Relaxed structures: Al2PAs

In Al2PAs, every Al atom was replaced by Ga or In. Each began in the structure of Al2PAs, and the atoms and the lattice relaxed within its symmetry.

Ga2PAs (P-4m2), held on the lattice of Al2PAs, relaxed in PBEsol (VASP):
{"group": "P-4m2", "cell": {"a": 3.943, "c": 5.572}, "sites": [["As", "1b", 0.5, 0.5, 0], ["Ga", "2g", 0, 0.5, 0.259], ["P", "1d", 0, 0, 0.5]]}
